Relaxed structures: CsNiF3

One point defect at a time was put into CsNiF3: Ni vacancy (site 2 of 2); Cs vacancy (site 1 of 2). The perfect cell has 30 atoms. Its lattice was held, and the atoms relaxed.

CsNiF3 (R3m), spin-polarized, relaxed in r2SCAN:
{"group": "R3m", "cell": {"a": 6.136, "c": 22.218}, "sites": [["Cs", "3a", 0, 0, 0], ["Cs", "3a", 0, 0, 0.2147], ["Cs", "3a", 0, 0, 0.7853], ["F", "9b", 0.0001, 0.5, 0], ["F", "9b", 0.0495, 0.5248, 0.2263], ["F", "9b", 0.1914, 0.3827, 0.107], ["Ni", "3a", 0, 0, 0.3791], ["Ni", "3a", 0, 0, 0.5], ["Ni", "3a", 0, 0, 0.6209]]}

CsNiF3 (R3m), spin-polarized, relaxed in PBEsol:
{"group": "R3m", "cell": {"a": 6.082, "c": 22.148}, "sites": [["Cs", "3a", 0, 0, 0.0001], ["Cs", "3a", 0, 0, 0.2156], ["Cs", "3a", 0, 0, 0.7843], ["F", "9b", 0.0001, 0.5001, 0], ["F", "9b", 0.0477, 0.5239, 0.2263], ["F", "9b", 0.1903, 0.3807, 0.107], ["Ni", "3a", 0, 0, 0.3795], ["Ni", "3a", 0, 0, 0.5], ["Ni", "3a", 0, 0, 0.6206]]}

A neutral Ni vacancy (site 2 of 2) in CsNiF3 (R3m), 30-atom cell, spin-polarized, relaxed in r2SCAN:
29
Lattice="-6.1358 0 0 3.0679 -5.3138 0 3.0679 -1.7713 14.8121" pbc="T T T"
Cs 3.068 -5.314 0.337
Cs 0 -3.543 2.526
F -3.068 -3.366 2.68
F -4.449 -0.974 2.68
F -1.686 -0.974 2.68
Ni -3.068 -1.771 3.605
Cs 3.068 -5.314 4.859
F 0 -5.608 5.001
F -1.789 -2.51 5.001
F 1.789 -2.51 5.001
Ni -3.068 -1.771 6.364
Cs 0 -3.543 7.334
F -3.068 -3.527 7.409
F -4.589 -0.893 7.409
F -1.547 -0.893 7.409
Ni 3.068 -5.314 8.374
F -1.757 -4.557 9.742
F 1.757 -4.557 9.742
F 0 -1.514 9.742
Cs -3.068 -1.771 10.002
Ni 3.068 -5.314 11.009
F 1.792 -6.051 12.371
F 4.344 -6.051 12.371
F 3.068 -3.84 12.371
Cs 0 -3.543 12.414
Ni 3.068 -5.314 13.636
F 3.068 -6.83 14.633
F 1.755 -4.556 14.633
F 4.381 -4.556 14.633

A neutral Ni vacancy (site 2 of 2) in CsNiF3 (R3m), 30-atom cell, spin-polarized, relaxed in PBEsol:
29
Lattice="-6.0817 0 0 3.0408 -5.2669 0 3.0408 -1.7556 14.7651" pbc="T T T"
Cs 3.041 -5.267 0.404
Cs 0 -3.511 2.518
F -3.041 -3.359 2.663
F -4.429 -0.954 2.663
F -1.652 -0.954 2.663
Ni -3.041 -1.756 3.608
Cs 3.041 -5.267 4.825
F 0 -5.538 5.035
F -1.755 -2.498 5.035
F 1.755 -2.498 5.035
Ni -3.041 -1.756 6.335
Cs 0 -3.511 7.294
F -3.041 -3.488 7.39
F -4.541 -0.889 7.39
F -1.541 -0.889 7.39
Ni 3.041 -5.267 8.338
F -1.736 -4.514 9.695
F 1.736 -4.514 9.695
F 0 -1.506 9.695
Cs -3.041 -1.756 9.947
Ni 3.041 -5.267 10.96
F 1.768 -6.002 12.305
F 4.313 -6.002 12.305
F 3.041 -3.798 12.305
Cs 0 -3.511 12.42
Ni 3.041 -5.267 13.575
F 3.041 -6.775 14.578
F 1.734 -4.513 14.578
F 4.347 -4.513 14.578

A neutral Cs vacancy (site 1 of 2) in CsNiF3 (R3m), 30-atom cell, spin-polarized, relaxed in r2SCAN (doubtful: the cell, or its vacuum, may be too small for this result):
29
Lattice="-6.1358 0 0 3.0679 -5.3138 0 3.0679 -1.7713 14.8121" pbc="T T T"
F -1.527 -2.661 0.01
F -4.585 -2.648 0.004
F -3.067 -0.019 0.004
Ni -3.08 -1.764 0.975
F -3.069 -3.223 2.387
F -4.345 -1.034 2.397
F -1.811 -1.045 2.387
Cs -0.003 -3.541 2.483
Ni -3.071 -1.77 3.692
Cs 3.068 -5.314 4.677
F 0.003 -5.595 5.011
F -1.772 -2.52 5.016
F 1.779 -2.519 5.011
Ni -3.063 -1.774 6.395
Cs 0.002 -3.544 7.405
F 3.071 -3.55 7.404
F -4.6 -0.887 7.408
F -1.526 -0.885 7.404
Ni 3.067 -5.313 8.421
F -1.781 -4.572 9.796
F 1.772 -4.566 9.785
F 0.001 -1.485 9.796
Cs -3.07 -1.77 10.149
Ni 3.065 -5.312 11.124
Cs 0.002 -3.544 12.326
F 1.796 -6.048 12.411
F 4.337 -6.046 12.43
F 3.068 -3.845 12.411
Ni 3.064 -5.312 13.836

A neutral Cs vacancy (site 1 of 2) in CsNiF3 (R3m), 30-atom cell, spin-polarized, relaxed in PBEsol (doubtful: the cell, or its vacuum, may be too small for this result):
29
Lattice="-6.0817 0 0 3.0408 -5.2669 0 3.0408 -1.7556 14.7651" pbc="T T T"
F -4.551 -2.632 0
F -1.508 -2.64 0.005
F -3.037 -0.01 0
Ni -3.053 -1.748 0.978
Cs -0.002 -3.51 2.441
F -3.041 -3.207 2.374
F -4.319 -1.018 2.384
F -1.784 -1.03 2.374
Ni -3.044 -1.754 3.681
Cs 3.041 -5.267 4.669
F 0.002 -5.533 5.01
F -1.747 -2.503 5.014
F 1.752 -2.502 5.01
Ni -3.037 -1.758 6.367
Cs 0.002 -3.512 7.377
F 3.044 -3.518 7.382
F -4.558 -0.88 7.386
F -1.513 -0.878 7.382
Ni 3.04 -5.267 8.399
F 1.748 -4.521 9.745
F -1.755 -4.526 9.752
F 0.002 -1.484 9.752
Cs -3.042 -1.755 10.109
Ni 3.039 -5.266 11.084
Cs 0.003 -3.513 12.323
F 1.771 -6.001 12.383
F 4.308 -5.998 12.399
F 3.041 -3.8 12.383
Ni 3.035 -5.264 13.782
